Relaxed structures: HgS

Biaxial strain was applied to HgS in the (001) plane. Positive strain is tensile. The atoms and the rest of the lattice relaxed, so that the only stress is the imposed one.

HgS (F-43m), relaxed in LDA (ABINIT):
{"group": "F-43m", "cell": {"a": 5.81}, "sites": [["Hg", "4a", 0, 0, 0], ["S", "4d", 0.25, 0.25, 0.75]]}

HgS (F-43m), relaxed in MS1 (VASP):
{"group": "F-43m", "cell": {"a": 5.944}, "sites": [["Hg", "4a", 0, 0, 0], ["S", "4c", 0.25, 0.25, 0.25]]}

HgS (F-43m), relaxed in MS2 (GPAW):
{"group": "F-43m", "cell": {"a": 5.945}, "sites": [["Hg", "4a", 0, 0, 0], ["S", "4c", 0.25, 0.25, 0.25]]}

HgS (F-43m), relaxed in HSE06 (VASP):
{"group": "F-43m", "cell": {"a": 5.928}, "sites": [["Hg", "4a", 0, 0, 0], ["S", "4c", 0.25, 0.25, 0.25]]}

HgS (F-43m), -0.75% biaxial strain in the (001) plane, relaxed in r2SCAN (VASP):
{"group": "I-4m2", "cell": {"a": 4.167, "c": 6.008}, "sites": [["Hg", "2a", 0, 0, 0], ["S", "2d", 0, 0.5, 0.75]]}

HgS (F-43m), -0.75% biaxial strain in the (001) plane, relaxed in PBEsol (VASP):
{"group": "I-4m2", "cell": {"a": 4.133, "c": 5.957}, "sites": [["Hg", "2a", 0, 0, 0], ["S", "2d", 0, 0.5, 0.75]]}

HgS (F-43m), -0.75% biaxial strain in the (001) plane, relaxed in MS1 (VASP):
{"group": "I-4m2", "cell": {"a": 4.172, "c": 6.01}, "sites": [["Hg", "2a", 0, 0, 0], ["S", "2d", 0, 0.5, 0.75]]}

HgS (F-43m), -0.75% biaxial strain in the (001) plane, relaxed in HSE06 (VASP) (doubtful: the k-mesh, or the interpolation on it, may be too coarse):
{"group": "I-4m2", "cell": {"a": 4.16, "c": 5.984}, "sites": [["Hg", "2a", 0, 0, 0], ["S", "2d", 0, 0.5, 0.75]]}

HgS (F-43m), +0.75% biaxial strain in the (001) plane, relaxed in r2SCAN (VASP):
{"group": "I-4m2", "cell": {"a": 4.23, "c": 5.867}, "sites": [["Hg", "2a", 0, 0, 0], ["S", "2c", 0, 0.5, 0.25]]}

HgS (F-43m), +0.75% biaxial strain in the (001) plane, relaxed in PBEsol (VASP):
{"group": "I-4m2", "cell": {"a": 4.195, "c": 5.819}, "sites": [["Hg", "2a", 0, 0, 0], ["S", "2c", 0, 0.5, 0.25]]}

HgS (F-43m), +0.75% biaxial strain in the (001) plane, relaxed in MS1 (VASP):
{"group": "I-4m2", "cell": {"a": 4.235, "c": 5.877}, "sites": [["Hg", "2a", 0, 0, 0], ["S", "2d", 0, 0.5, 0.75]]}

HgS (F-43m), +0.75% biaxial strain in the (001) plane, relaxed in HSE06 (VASP) (doubtful: the k-mesh, or the interpolation on it, may be too coarse):
{"group": "I-4m2", "cell": {"a": 4.223, "c": 5.873}, "sites": [["Hg", "2a", 0, 0, 0], ["S", "2d", 0, 0.5, 0.75]]}

HgS (F-43m), +1.5% biaxial strain in the (001) plane, relaxed in r2SCAN (VASP):
{"group": "I-4m2", "cell": {"a": 4.262, "c": 5.797}, "sites": [["Hg", "2a", 0, 0, 0], ["S", "2c", 0, 0.5, 0.25]]}

HgS (F-43m), +1.5% biaxial strain in the (001) plane, relaxed in PBEsol (VASP):
{"group": "I-4m2", "cell": {"a": 4.227, "c": 5.75}, "sites": [["Hg", "2a", 0, 0, 0], ["S", "2d", 0, 0.5, 0.75]]}

HgS (F-43m), +1.5% biaxial strain in the (001) plane, relaxed in LDA (ABINIT):
{"group": "I-4m2", "cell": {"a": 4.17, "c": 5.67}, "sites": [["Hg", "2a", 0, 0, 0], ["S", "2c", 0, 0.5, 0.25]]}

HgS (F-43m), +1.5% biaxial strain in the (001) plane, relaxed in MS1 (VASP):
{"group": "I-4m2", "cell": {"a": 4.266, "c": 5.811}, "sites": [["Hg", "2a", 0, 0, 0], ["S", "2c", 0, 0.5, 0.25]]}

HgS (F-43m), +1.5% biaxial strain in the (001) plane, relaxed in MS2 (GPAW):
{"group": "I-4m2", "cell": {"a": 4.267, "c": 5.802}, "sites": [["Hg", "2a", 0, 0, 0], ["S", "2d", 0, 0.5, 0.75]]}

HgS (F-43m), +1.5% biaxial strain in the (001) plane, relaxed in HSE06 (VASP) (doubtful: the k-mesh, or the interpolation on it, may be too coarse):
{"group": "I-4m2", "cell": {"a": 4.255, "c": 5.806}, "sites": [["Hg", "2a", 0, 0, 0], ["S", "2d", 0, 0.5, 0.75]]}

HgS (F-43m), +1.5% biaxial strain in the (001) plane, other dimensions held, relaxed in r2SCAN (VASP):
{"group": "I-4m2", "cell": {"a": 4.262, "c": 5.938}, "sites": [["Hg", "2a", 0, 0, 0], ["S", "2c", 0, 0.5, 0.25]]}

HgS (F-43m), +1.5% biaxial strain in the (001) plane, other dimensions held, relaxed in PBEsol (VASP):
{"group": "I-4m2", "cell": {"a": 4.227, "c": 5.889}, "sites": [["Hg", "2a", 0, 0, 0], ["S", "2d", 0, 0.5, 0.75]]}

HgS (F-43m), +1.5% biaxial strain in the (001) plane, other dimensions held, relaxed in MS1 (VASP):
{"group": "I-4m2", "cell": {"a": 4.266, "c": 5.944}, "sites": [["Hg", "2a", 0, 0, 0], ["S", "2c", 0, 0.5, 0.25]]}

HgS (F-43m), +1.5% biaxial strain in the (001) plane, other dimensions held, relaxed in HSE06 (VASP):
{"group": "I-4m2", "cell": {"a": 4.255, "c": 5.928}, "sites": [["Hg", "2a", 0, 0, 0], ["S", "2d", 0, 0.5, 0.75]]}
